Relaxed structures: PdPtGe

One point defect at a time was put into PdPtGe: Pt-on-Ge antisite (next to 3 Pd and 6 Pt); Pd vacancy. The perfect cell has 27 atoms. Its lattice was held, and the atoms relaxed.

PdPtGe (P31m), relaxed in r2SCAN (VASP):
{"group": "P31m", "cell": {"a": 6.59, "c": 3.676}, "sites": [["Ge", "1a", 0, 0, 0], ["Ge", "2b", "1/3", "2/3", 0.4999], ["Pd", "3c", 0, 0.3959, 0], ["Pt", "3c", 0, 0.7335, 0.5001]]}

PdPtGe (started in P31m), relaxed in PBEsol (Quantum ESPRESSO):
{"group": "P-62m", "cell": {"a": 6.584, "c": 3.601}, "sites": [["Ge", "1a", 0, 0, 0], ["Ge", "2d", "1/3", "2/3", 0.5], ["Pd", "3f", 0, 0.6052, 0], ["Pt", "3g", 0, 0.2675, 0.5]]}

A neutral Pt-on-Ge antisite (next to 3 Pd and 6 Pt) in PdPtGe (P31m), 27-atom cell, relaxed in r2SCAN (VASP):
{"group": "R3m", "cell": {"a": 11.415, "c": 11.028}, "sites": [["Ge", "3a", 0, 0, 0.323], ["Ge", "3a", 0, 0, 0.6683], ["Ge", "18c", 0.0045, 0.334, 0.5001], ["Pd", "9b", 0.196, 0.392, 0.6644], ["Pd", "9b", 0.2007, 0.4014, 0.9981], ["Pd", "9b", 0.2036, 0.4071, 0.3354], ["Pt", "3a", 0, 0, 0.0106], ["Pt", "9b", 0.0866, 0.1732, 0.4952], ["Pt", "9b", 0.0897, 0.1795, 0.8324], ["Pt", "9b", 0.0959, 0.1918, 0.1736]]}

A neutral Pt-on-Ge antisite (next to 3 Pd and 6 Pt) in PdPtGe (P31m), 27-atom cell, relaxed in PBEsol (Quantum ESPRESSO):
{"group": "R3m", "cell": {"a": 11.404, "c": 10.804}, "sites": [["Ge", "3a", 0, 0, 0.3178], ["Ge", "3a", 0, 0, 0.668], ["Ge", "18c", 0.0065, 0.3347, 0.5004], ["Pd", "9b", 0.1963, 0.3926, 0.6676], ["Pd", "9b", 0.2017, 0.4035, 0.9959], ["Pd", "9b", 0.2047, 0.4094, 0.3351], ["Pt", "3a", 0, 0, 0.0145], ["Pt", "9b", 0.0865, 0.173, 0.4933], ["Pt", "9b", 0.0891, 0.1782, 0.835], ["Pt", "9b", 0.0981, 0.1963, 0.1721]]}

A neutral Pd vacancy in PdPtGe (P31m), 27-atom cell, relaxed in r2SCAN (VASP):
26
Lattice="-6.5903 0 -3.6761 3.2952 5.7074 -3.6761 3.2952 -5.7074 -3.6761" pbc="T T T"
Pt -0.876 -1.525 -9.204
Pt 1.758 -0.004 -9.204
Pt -0.88 1.525 -9.173
Pd -2.625 -0.066 -7.351
Pd 1.37 2.24 -7.351
Pd -1.993 3.452 -7.386
Pd -2.091 -3.372 -7.338
Pd 1.315 -2.278 -7.333
Ge 0.012 -0.021 -7.349
Pd 3.966 0.125 -7.338
Pt 2.424 -4.199 -5.525
Ge 0.011 -3.806 -5.507
Ge -3.296 -1.896 -5.496
Ge 3.29 -1.913 -5.507
Pt -0.853 -1.525 -5.495
Pt -4.848 0.005 -5.517
Pt 1.747 -0.024 -5.495
Pt -0.874 1.513 -5.523
Ge -3.291 1.899 -5.537
Ge 3.29 1.906 -5.496
Ge 0.001 3.799 -5.537
Pt 2.419 4.201 -5.517
Ge 3.281 -5.683 -3.673
Ge 0.05 -0.087 -3.68
Pd -2.609 0.014 -3.689
Pd 1.292 2.266 -3.689

A neutral Pd vacancy in PdPtGe (P31m), 27-atom cell, relaxed in PBEsol (Quantum ESPRESSO):
26
Lattice="-6.5839 0 -3.6012 3.292 5.7019 -3.6012 3.292 -5.7019 -3.6012" pbc="T T T"
Pt -0.879 -1.525 -9.016
Pt 1.76 -0.001 -9.016
Pt -0.885 1.534 -9.001
Pd -2.065 -3.391 -7.194
Pd 1.306 -2.262 -7.186
Pd -2.615 -0.045 -7.204
Ge 0.005 -0.009 -7.204
Pd 3.969 0.092 -7.194
Pd 1.347 2.242 -7.204
Pd -1.992 3.45 -7.228
Pt 2.417 -4.186 -5.412
Ge 0.008 -3.798 -5.403
Ge -3.295 -1.894 -5.39
Ge 3.285 -1.906 -5.403
Pt -0.86 -1.525 -5.391
Pt -4.834 0.004 -5.397
Pt 1.75 -0.018 -5.391
Pt -0.875 1.516 -5.397
Ge -3.288 1.898 -5.41
Ge 3.287 1.907 -5.39
Ge 0 3.797 -5.41
Pt 2.414 4.188 -5.397
Ge 3.28 -5.681 -3.599
Ge 0.052 -0.09 -3.601
Pd -2.595 0.002 -3.607
Pd 1.296 2.249 -3.607
